Hf2Pt2S3Se5 (Cm)

The starting structure is that of HfSe2 (P-3m1), with 1/2 of the Hf replaced by Pt and 3/8 of the Se replaced by S in one ordered arrangement.

VASP relaxed the cell in HSE06+D3, with PBE PAW potentials (S, Se, Hf_pv, Pt), a 450 eV cutoff, Gaussian smearing of 0.02 eV, 25% exact exchange screened at 0.2 1/Å, Pulay mixing, and energies, forces and stresses corrected to twice the k-points along each axis by r2SCAN's change. A copy was also relaxed with r2SCAN+D3(BJ) (our DFT code).

Computing times, on virtual CPUs of a shared AMD EPYC server
Method | k-points | One run
HSE06+D3 (VASP) | 2×2×3 | not given
r2SCAN+D3(BJ) (our DFT code) | 4×4×5 | 1.8 min on 1 CPU
GLLB-SC (GPAW) | 4×4×5 | not given
MGGAC (VASP) | 4×4×5 | not given
sX-LDA (VASP) | 2×2×3 | not given
One run is the wall time to compute the 12-atom cell from scratch, at fixed geometry with those k-points, plus any analysis of its bands, orbitals and charges, which differs between methods. Semilocal runs correct the energies, forces and stresses of HSE06+D3 (VASP) and sX-LDA (VASP) for a coarse k-mesh, and a single run's time leaves them out.

Spin-orbit coupling is left out of the properties listed below, though the crystal holds Pt. The formation energy's elemental references include the S8 molecule. HSE06+D3 (VASP): In tests on layered crystals, this functional mostly had a layer's own lattice within 1%, but put the layers 2 to 3% too far apart. The HSE06+D3 k-mesh is coarse, which can put its gap about 0.05 eV off.

The crystal is monoclinic (Cm). Its primitive cell in POSCAR format:
Hf2Pt2S3Se5
1.0
6.0448 -3.6585 -0.0169
6.0448 3.6585 -0.0169
-0.0168 0 6.0441
S Se Hf Pt
3 5 2 2
Direct
0.8264 0.8264 0.1985
0.3174 0.3174 0.2441
0.1829 0.1829 0.7708
0.672 0.1556 0.736
0.1556 0.672 0.736
0.8271 0.3478 0.2638
0.6733 0.6733 0.7759
0.3478 0.8271 0.2638
0.0201 0.0201 0.008
0.4743 0.4743 0.0012
0.0048 0.4983 0.0009
0.4983 0.0048 0.0009

At 0 K, rVV10 in our DFT code finds no imaginary vibration at the zone centre.

Property | Method and value
Band gap (eV) | HSE06+D3 gives 1.21, r2SCAN+D3(BJ) gives 0.67
Formation energy (eV/atom) | r2SCAN+D3(BJ) gives −0.980
Volume per atom (Å³) | HSE06+D3 gives 22.28, r2SCAN+D3(BJ) gives 22.08

In HSE06+D3 the valence edge is mainly Se p and S p. rVV10 in our DFT code disagrees on the band gap, giving 0.30 eV.